Crystal record: GaAl5N4P2 (P3m1)

The starting structure is that of AlN (P6_3mc), with 1/6 of the Al replaced by Ga and 1/3 of the N replaced by P in one ordered arrangement.

Method
r2SCAN: meta-GGA DFT (VASP), gave the structure
PBEsol: plane-wave DFT (Quantum ESPRESSO), relaxed for itself
PET-MAD-S 1.6: machine-learned potential, relaxed for itself

Computing times, on virtual CPUs of a shared Intel Xeon server
Method | k-points | One run
r2SCAN (VASP) | 11×11×2 | not given
PBEsol (Quantum ESPRESSO) | 11×11×2 | 2.3 min on 8 CPUs
MS1 (VASP) | 11×11×2 | not given
r2SCAN+D4 (VASP) | 11×11×2 | not given
HSE06 (VASP) | 10×10×2 | not given
PET-MAD-S 1.6 | n/a | under 1 s on 1 CPU
One run is the wall time to compute the 12-atom cell from scratch, at fixed geometry with those k-points, plus any analysis of its bands, orbitals and charges, which differs between methods. HSE06 (VASP) takes its exact exchange from every second k-point along each axis.

The formation energy's elemental references include orthorhombic P.

Properties
Property | r2SCAN | PBEsol | PET-MAD-S 1.6
Formation energy (eV/atom) | −0.980 | −0.846 | −0.974
Volume per atom (Å³) | 13.29 | 13.30 | 13.24
Bulk modulus (GPa) | n/a | n/a | 147

It has no band gap in r2SCAN. It has none in HSE06 either.

Stability
At 0 K, PET-MAD-S 1.6 finds no imaginary vibration in a supercell of 48 atoms.

Structure
The crystal is trigonal (P3m1). Its primitive cell in extended XYZ format, in Å:
12
Lattice="3.3385 0 0 -1.6692 2.8912 0 0 0 16.5187" pbc="T T T"
N 1.669 0.964 1.933
N 0 0 10.164
N 1.669 0.964 7.78
N 0 0 16.071
Al 0 0 2.436
Al 1.669 0.964 5.874
Al 0 0 8.274
Al 1.669 0.964 10.658
Al 1.669 0.964 0.042
P 0 0 4.799
P 1.669 0.964 13.025
Ga 0 0 14.092

Ga has 1 N at 1.98 and 3 P at 2.20 Å.